Relaxed structures: LaYO3

In LaYO3, every Y atom was replaced by Sc or Lu. Each began in the structure of LaYO3, and the atoms and the lattice relaxed within its symmetry.

LaYO3 (R-3), relaxed in GAM (VASP):
{"group": "R-3", "cell": {"a": 6.016, "c": 15.839}, "sites": [["La", "6c", 0, 0, 0.1344], ["O", "18f", 0.0181, 0.3021, 0.2535], ["Y", "6c", 0, 0, 0.3534]]}

LaScO3 (R-3), relaxed in r2SCAN (our DFT code):
{"group": "R-3", "cell": {"a": 5.69, "c": 15.371}, "sites": [["La", "6c", 0, 0, 0.1295], ["O", "18f", 0.0213, 0.3967, 0.9227], ["Sc", "6c", 0, 0, 0.3476]]}

LaScO3 (R-3), relaxed in GAM (VASP):
{"group": "R-3", "cell": {"a": 5.744, "c": 15.639}, "sites": [["La", "6c", 0, 0, 0.13], ["O", "18f", 0.0201, 0.6294, 0.9234], ["Sc", "6c", 0, 0, 0.3481]]}

LaLuO3 (R-3), relaxed in r2SCAN (our DFT code):
{"group": "R-3", "cell": {"a": 5.886, "c": 15.503}, "sites": [["La", "6c", 0, 0, 0.1325], ["Lu", "6c", 0, 0, 0.3515], ["O", "18f", 0.0277, 0.7237, 0.2537]]}

LaLuO3 (R-3), relaxed in GAM (VASP):
{"group": "R-3", "cell": {"a": 5.964, "c": 15.826}, "sites": [["La", "6c", 0, 0, 0.1333], ["Lu", "6c", 0, 0, 0.3513], ["O", "18f", 0.0212, 0.7174, 0.2542]]}

LaScO3 (R-3), held on the lattice of LaYO3, relaxed in r2SCAN (our DFT code):
{"group": "R-3", "cell": {"a": 5.987, "c": 15.507}, "sites": [["La", "6c", 0, 0, 0.1304], ["O", "18f", 0.0288, 0.3923, 0.9241], ["Sc", "6c", 0, 0, 0.3459]]}

LaScO3 (R-3), held on the lattice of LaYO3, relaxed in PBEsol (our DFT code):
{"group": "R-3", "cell": {"a": 5.951, "c": 15.327}, "sites": [["La", "6c", 0, 0, 0.131], ["O", "18f", 0.0297, 0.636, 0.9235], ["Sc", "6c", 0, 0, 0.3467]]}

LaScO3 (R-3), held on the lattice of LaYO3, relaxed in GAM (VASP):
{"group": "R-3", "cell": {"a": 6.017, "c": 15.838}, "sites": [["La", "6c", 0, 0, 0.1298], ["O", "18f", 0.0268, 0.6396, 0.9248], ["Sc", "6c", 0, 0, 0.3455]]}
